Orthorhombic Pb8Sn2Se3S3Te4 from first principles

This crystal was modelled from Pb4SnSe3Te2 (I4mm; itself made from PbSe by substitution) by replacing 50% of the Se by S in an ordered pattern.

VASP relaxed the cell in r2SCAN, with PBE PAW potentials (S, Se, Sn_d, Te, Pb_d), a 450 eV cutoff, Gaussian smearing of 0.02 eV. That geometry also served for the hybrid HSE06 (VASP).

Computing times, on virtual CPUs of a shared AMD EPYC server
Method | k-points | One run
r2SCAN (VASP) | 4×4×4 | not given
r2SCAN (GPAW) | 4×4×4 | 56 min on 8 CPUs
r2SCAN-L (VASP) | 4×4×4 | not given
r2SCANh (VASP) | 2×2×2 | not given
HSE06 (VASP) | 2×2×2 | not given
One run is the wall time to compute the 20-atom cell from scratch, at fixed geometry with those k-points, plus any analysis of its bands, orbitals and charges, which differs between methods.

A machine-learned potential finds that this structure, once disturbed, distorts and gains at least 17 meV per atom. Spin-orbit coupling is left out of the properties listed below, though the crystal holds Pb and Te. The formation energy's elemental references include the S8 molecule.

data_Pb8Sn2Se3S3Te4
_symmetry_space_group_name_H-M 'Amm2'
_symmetry_Int_Tables_number 38
_cell_length_a 6.273
_cell_length_b 6.273
_cell_length_c 31.273
_cell_angle_alpha 90
_cell_angle_beta 90
_cell_angle_gamma 90
loop_
_atom_site_label
_atom_site_fract_x
_atom_site_fract_y
_atom_site_fract_z
S1 0 0 0.6953
S2 0.5 0 0.1942
Se1 0.5 0 0.5953
Se2 0 0 0.0955
Se3 0 0 0.5025
S3 0.5 0 0.0034
Sn1 0 0 0.0052
Sn2 0.5 0 0.5053
Te1 0 0 0.8978
Te2 0.5 0 0.3972
Te3 0.5 0 0.7968
Te4 0 0 0.2964
Pb1 0.5 0 0.9134
Pb2 0 0 0.4079
Pb3 0 0 0.7963
Pb4 0.5 0 0.2956
Pb5 0.5 0 0.6981
Pb6 0 0 0.1974
Pb7 0 0 0.6041
Pb8 0.5 0 0.1023

At 0 K, the machine-learned potential MACE-MPA-0 finds it unstable, with imaginary vibration at the zone centre (down to 129i cm⁻¹).

Method | Band gap (eV) | Formation energy (eV/atom) | Volume per atom (Å³) | Harmonic-mean electron mass (m_e)
r2SCAN | 0.53 | −0.504 | 30.77 | 0.472
HSE06 | 0.76 | n/a | n/a | n/a

In r2SCAN the gap is direct in this ordered cell; the valence edge is mainly Te p and Pb s. PBEsol in the program VASP disagrees on the band gap, giving 0.00 eV.